Relaxed structures: Ti2N2Se

In Ti2N2Se, a fraction x of the Ti atoms was replaced by Hf. Every composition used one cell of 10 atoms with 4 of these sites, and the atoms and the lattice relaxed.

Ti2N2Se (C2/m), relaxed in r2SCAN:
{"group": "C2/m", "cell": {"a": 5.91, "b": 3.414, "c": 6.363, "beta": 90.01}, "sites": [["N", "4i", 0.1667, 0.5, 0.6317], ["Se", "2a", 0, 0, 0], ["Ti", "4i", 0.1667, 0.5, 0.3132]]}

Ti2N2Se (C2/m), relaxed in PBEsol:
{"group": "C2/m", "cell": {"a": 5.862, "b": 3.387, "c": 6.328, "beta": 90.02}, "sites": [["N", "4i", 0.1668, 0.5, 0.6335], ["Se", "2a", 0, 0, 0], ["Ti", "4i", 0.1666, 0.5, 0.3135]]}

HfTi3N4Se2 (Cm), relaxed in PBEsol:
{"group": "Cm", "cell": {"a": 14.102, "b": 3.449, "c": 5.953, "beta": 114.85}, "sites": [["Hf", "2a", 0.3515, 0, 0.6843], ["N", "2a", 0.1803, 0.5, 0.0124], ["N", "2a", 0.1829, 0, 0.5164], ["N", "2a", 0.3137, 0, 0.9922], ["N", "2a", 0.3145, 0.5, 0.4687], ["Se", "2a", 0.0023, 0, 0.0109], ["Se", "2a", 0.0047, 0.5, 0.5], ["Ti", "2a", 0.1555, 0, 0.8208], ["Ti", "2a", 0.1567, 0.5, 0.3241], ["Ti", "2a", 0.3379, 0.5, 0.1702]]}

HfTiN2Se (C2/m), relaxed in PBEsol:
{"group": "C2/m", "cell": {"a": 14.248, "b": 3.503, "c": 6.03, "beta": 114.59}, "sites": [["Hf", "4i", 0.1021, 0, 0.4346], ["N", "4i", 0.0644, 0, 0.7421], ["N", "4i", 0.0675, 0.5, 0.2219], ["Se", "4i", 0.248, 0.5, 0.7601], ["Ti", "4i", 0.0884, 0.5, 0.9202]]}

Hf3TiN4Se2 (Cm), relaxed in PBEsol:
{"group": "Cm", "cell": {"a": 14.421, "b": 3.549, "c": 6.129, "beta": 115.0}, "sites": [["Hf", "2a", 0.1487, 0, 0.8171], ["Hf", "2a", 0.3482, 0.5, 0.1803], ["Hf", "2a", 0.3495, 0, 0.6839], ["N", "2a", 0.1815, 0.5, 0.0278], ["N", "2a", 0.1824, 0, 0.504], ["N", "2a", 0.3119, 0, 0.9788], ["N", "2a", 0.3149, 0.5, 0.4821], ["Se", "2a", 0.0014, 0.5, 0.4949], ["Se", "2a", 0.4987, 0.5, 0.0019], ["Ti", "2a", 0.1628, 0.5, 0.3293]]}

Hf2N2Se (P-3m1), relaxed in r2SCAN:
{"group": "P-3m1", "cell": {"a": 3.611, "c": 6.631}, "sites": [["Hf", "2d", "1/3", "2/3", 0.3049], ["N", "2d", "1/3", "2/3", 0.6308], ["Se", "1a", 0, 0, 0]]}

Hf2N2Se (P-3m1), relaxed in PBEsol:
{"group": "P-3m1", "cell": {"a": 3.59, "c": 6.583}, "sites": [["Hf", "2d", "1/3", "2/3", 0.3041], ["N", "2d", "1/3", "2/3", 0.6317], ["Se", "1a", 0, 0, 0]]}
